Relaxed structures: ZnAl

The crystal structure of ZnAl was changed from Cm to CsCl type or CuPt type. The composition was held, and the atoms and the lattice relaxed within each structure's symmetry.

ZnAl (Pm-3m), unstable to distortion according to a learned potential, relaxed in PBE (VASP):
{"group": "Pm-3m", "cell": {"a": 3.197}, "sites": [["Al", "1a", 0, 0, 0], ["Zn", "1b", 0.5, 0.5, 0.5]]}
